Computed properties of Ir4Se3SF4 (R3m)

This crystal was built from IrSF (R3m) by replacing 75% of the S by Se in an ordered pattern.

How was it computed?
VASP relaxed the cell in HSE06+D3, with PBE PAW potentials (F, S, Se, Ir), a 520 eV cutoff, Gaussian smearing of 0.02 eV, 25% exact exchange screened at 0.2 1/Å, and energies, forces and stresses corrected to twice the k-points along each axis by r2SCAN's change. That geometry also served for the hybrid DD-r2SCANH+SOC (our DFT code). A copy was also relaxed with r2SCAN+D3(BJ) (our DFT code).

Computing times, on virtual CPUs of a shared AMD EPYC server
Method | k-points | One run
HSE06+D3 (VASP) | 2×2×2 | not given
r2SCAN+D3(BJ) (our DFT code) | 5×5×5 | 87 s on 1 CPU
DD-r2SCANH+SOC (our DFT code) | 3×3×3 | 3 min on 6 CPUs
One run is the wall time to compute the 12-atom cell from scratch, at fixed geometry with those k-points, plus any analysis of its bands, orbitals and charges, which differs between methods. One run of DD-r2SCANH+SOC (our DFT code) leaves out the run for its permittivity. Semilocal runs correct the energies, forces and stresses of HSE06+D3 (VASP) for a coarse k-mesh, and a single run's time leaves them out.

The formation energy's elemental references include the S8 molecule. HSE06+D3 (VASP): In tests on layered crystals, this functional mostly had a layer's own lattice within 1%, but put the layers 2 to 3% too far apart. DD-r2SCANH is a dielectric-dependent global hybrid on r2SCAN, whose share of exact exchange is 1/ε∞. By the cell's electronic permittivity in r2SCAN, 1/ε∞ is 12.6%. The HSE06+D3 k-mesh is coarse, which can put its gap about 0.1 eV off.

Where are the atoms?
The crystal is trigonal (R3m). Its primitive cell in fractional coordinates:
a, b, c = 6.405, 6.405, 6.405 Å; α, β, γ = 64.62°, 64.62°, 64.62°
F 0.7479 0.7474 0.7479
F 0.7479 0.2479 0.2474
F 0.2423 0.7423 0.2423
F 0.2474 0.2479 0.7479
Se 0.254 0.754 0.7523
Se 0.254 0.2523 0.254
Se 0.7523 0.754 0.254
S 0.764 0.264 0.764
Ir 0.0015 0.0083 0.0015
Ir 0.0015 0.5015 0.5083
Ir 0.5046 0.0046 0.5046
Ir 0.5083 0.5015 0.0015

What does the calculation predict?
Property | HSE06+D3 | r2SCAN+D3(BJ) | DD-r2SCANH+SOC
Band gap (eV) | 2.38 | 1.39 | 2.14
Formation energy (eV/atom) | n/a | −0.876 | n/a
Volume per atom (Å³) | 17.05 | 16.83 | n/a
Harmonic-mean electron mass (m_e) | n/a | 1.084 | n/a

In HSE06+D3 the gap is indirect; the valence edge is mainly Ir d.

What is known of its stability?
At 0 K, HSE06+D3 finds no imaginary vibration at the zone centre.